Relaxed structures: CsCeCuS3

In CsCeCuS3, one Ce atom in 6 was replaced by La, Pr or Th. All runs used one cell of 36 atoms, in which the atoms and the lattice relaxed.

CsCeCuS3 (Cmcm), relaxed in PBEsol:
{"group": "Cmcm", "cell": {"a": 3.999, "b": 15.061, "c": 10.315}, "sites": [["Ce", "4a", 0, 0, 0], ["Cs", "4c", 0, 0.2592, 0.75], ["Cu", "4c", 0, 0.4685, 0.25], ["S", "4c", 0, 0.0535, 0.25], ["S", "8f", 0, 0.3866, 0.0643]]}

La substituting for Ce in CsCeCuS3 (Cmcm), 1 in 6, relaxed in PBEsol:
{"group": "C2/m", "cell": {"a": 15.02, "b": 12.033, "c": 10.446, "beta": 90.46}, "sites": [["Ce", "2c", 0, 0, 0.5], ["Ce", "4g", 0, 0.333, 0], ["Ce", "4h", 0, 0.3335, 0.5], ["Cs", "4i", 0.2423, 0.5, 0.2469], ["Cs", "8j", 0.2404, 0.1657, 0.2489], ["Cu", "4i", 0.0313, 0.5, 0.75], ["Cu", "8j", 0.0322, 0.1688, 0.7483], ["La", "2a", 0, 0, 0], ["S", "4i", 0.0516, 0, 0.2573], ["S", "4i", 0.113, 0.5, 0.9351], ["S", "4i", 0.113, 0.5, 0.5662], ["S", "8j", 0.0519, 0.3339, 0.2517], ["S", "8j", 0.1134, 0.1678, 0.5644], ["S", "8j", 0.1165, 0.1751, 0.9316]]}

La substituting for Ce in CsCeCuS3 (Cmcm), 1 in 6, relaxed in r2SCAN:
{"group": "C2/m", "cell": {"a": 15.263, "b": 12.206, "c": 10.603, "beta": 90.37}, "sites": [["Ce", "2c", 0, 0, 0.5], ["Ce", "4g", 0, 0.333, 0], ["Ce", "4h", 0, 0.3335, 0.5], ["Cs", "4i", 0.2413, 0.5, 0.2472], ["Cs", "8j", 0.2393, 0.1657, 0.2491], ["Cu", "4i", 0.0336, 0.5, 0.7499], ["Cu", "8j", 0.0345, 0.1693, 0.7481], ["La", "2a", 0, 0, 0], ["S", "4i", 0.0484, 0, 0.2574], ["S", "4i", 0.112, 0.5, 0.936], ["S", "4i", 0.1122, 0.5, 0.5648], ["S", "8j", 0.049, 0.334, 0.2517], ["S", "8j", 0.1125, 0.1679, 0.563], ["S", "8j", 0.1155, 0.1754, 0.9326]]}

Pr substituting for Ce in CsCeCuS3 (Cmcm), 1 in 6, spin-polarized, relaxed in PBEsol:
{"group": "C2/m", "cell": {"a": 15.057, "b": 11.99, "c": 10.315, "beta": 90.03}, "sites": [["Ce", "2c", 0, 0, 0.5], ["Ce", "4g", 0, 0.3331, 0], ["Ce", "4h", 0, 0.3334, 0.5], ["Cs", "4i", 0.2409, 0.5, 0.2498], ["Cs", "8j", 0.2406, 0.1666, 0.2496], ["Cu", "4i", 0.0316, 0.5, 0.7501], ["Cu", "8j", 0.0318, 0.1667, 0.7499], ["Pr", "2a", 0, 0, 0], ["S", "4i", 0.0529, 0, 0.2497], ["S", "4i", 0.1134, 0.5, 0.9359], ["S", "4i", 0.1135, 0.5, 0.5645], ["S", "8j", 0.0535, 0.3334, 0.25], ["S", "8j", 0.1132, 0.1661, 0.9357], ["S", "8j", 0.1135, 0.1667, 0.5641]]}

Th substituting for Ce in CsCeCuS3 (Cmcm), 1 in 6, relaxed in PBEsol:
{"group": "C2/m", "cell": {"a": 15.079, "b": 12.028, "c": 10.345, "beta": 90.03}, "sites": [["Ce", "2c", 0, 0, 0.5], ["Ce", "4g", 0, 0.3342, 0], ["Ce", "4h", 0, 0.3334, 0.5], ["Cs", "4i", 0.2405, 0.5, 0.2514], ["Cs", "8j", 0.2411, 0.1669, 0.2516], ["Cu", "4i", 0.0314, 0.5, 0.7498], ["Cu", "8j", 0.0313, 0.1682, 0.7489], ["S", "4i", 0.0549, 0, 0.2525], ["S", "4i", 0.113, 0.5, 0.5644], ["S", "4i", 0.1131, 0.5, 0.9351], ["S", "8j", 0.0535, 0.3336, 0.2501], ["S", "8j", 0.113, 0.1667, 0.564], ["S", "8j", 0.1148, 0.1694, 0.9339], ["Th", "2a", 0, 0, 0]]}

Th substituting for Ce in CsCeCuS3 (Cmcm), 1 in 6, relaxed in r2SCAN:
{"group": "C2/m", "cell": {"a": 15.343, "b": 12.186, "c": 10.494, "beta": 90.03}, "sites": [["Ce", "2c", 0, 0, 0.5], ["Ce", "4g", 0, 0.3343, 0], ["Ce", "4h", 0, 0.3334, 0.5], ["Cs", "4i", 0.2397, 0.5, 0.2513], ["Cs", "8j", 0.2402, 0.1669, 0.2514], ["Cu", "4i", 0.034, 0.5, 0.7499], ["Cu", "8j", 0.034, 0.1692, 0.7486], ["S", "4i", 0.0521, 0, 0.2523], ["S", "4i", 0.1121, 0.5, 0.5634], ["S", "4i", 0.1123, 0.5, 0.9363], ["S", "8j", 0.0508, 0.3337, 0.2501], ["S", "8j", 0.1121, 0.1668, 0.5629], ["S", "8j", 0.1138, 0.1693, 0.9352], ["Th", "2a", 0, 0, 0]]}
